Orthorhombic Rh6Zn3Al2Ga from first principles

Rh6Zn3Al2Ga was built from Ir2ZnAl (P4/mmm) by replacing 33.3% of the Al by Ga in an ordered pattern, then replacing Ir by Rh.

Method
The geometry is from r2SCAN (our DFT code, 500 eV cutoff) under symmetry constraints. Values from the hybrid HSE06 (our DFT code) and PBEsol (our DFT code) follow a separate relaxation.

Computing times, on virtual CPUs of a shared AMD EPYC server
Method | k-points | One run
r2SCAN (our DFT code) | 8×6×8 | 3.1 min on 1 CPU
r2SCAN (VASP) | 8×6×8 | not given
PBEsol (our DFT code) | 8×6×8 | 94 s on 1 CPU
r2SCAN (our DFT code, second run) | 8×6×8 | 1.8 min on 1 CPU
HSE12 (our DFT code) | 8×6×8 | 2 min on 12 CPUs
HSE06 (our DFT code) | 8×6×8 | 63 s on 12 CPUs
One run is the wall time to compute the 12-atom cell from scratch, at fixed geometry with those k-points, plus any analysis of its bands, orbitals and charges, which differs between methods.

HSE06 tends to make a metal's bands too wide and its moments too large, so a GGA is often nearer to measurement. The density of states is a broadened average over interpolated bands, and can be 20% or more from the value at the Fermi level itself.

Structure
data_Rh6Zn3Al2Ga
_symmetry_space_group_name_H-M 'Cmmm'
_symmetry_Int_Tables_number 65
_cell_length_a 4.21
_cell_length_b 12.628
_cell_length_c 5.984
_cell_angle_alpha 90
_cell_angle_beta 90
_cell_angle_gamma 90
loop_
_atom_site_label
_atom_site_fract_x
_atom_site_fract_y
_atom_site_fract_z
Ga1 0 0.5 0.5
Al1 0 0.1678 0.5
Zn1 0 0.5 0
Zn2 0 0.1668 0
Rh1 0 0 0.2554
Rh2 0 0.3332 0.2551

Properties
Formation energy (eV/atom): r2SCAN gives −0.796, HSE06 gives −0.959, PBEsol gives −0.734
Volume per atom (Å³): r2SCAN gives 13.26, HSE06 gives 13.25, PBEsol gives 13.13
Bulk modulus (GPa): PBEsol gives 208
Density of states within 0.4 eV of E_F (states/eV per atom): r2SCAN gives 0.27, HSE06 gives 0.22, PBEsol gives 0.30
Shear modulus (GPa): PBEsol gives 101
Debye temperature from elasticity (K): PBEsol gives 451

It has no band gap in r2SCAN, and the states at the Fermi level are mainly Rh d. It has none in HSE12 or HSE06 either.

Stability
At 0 K, PBEsol finds no imaginary vibration at the zone centre.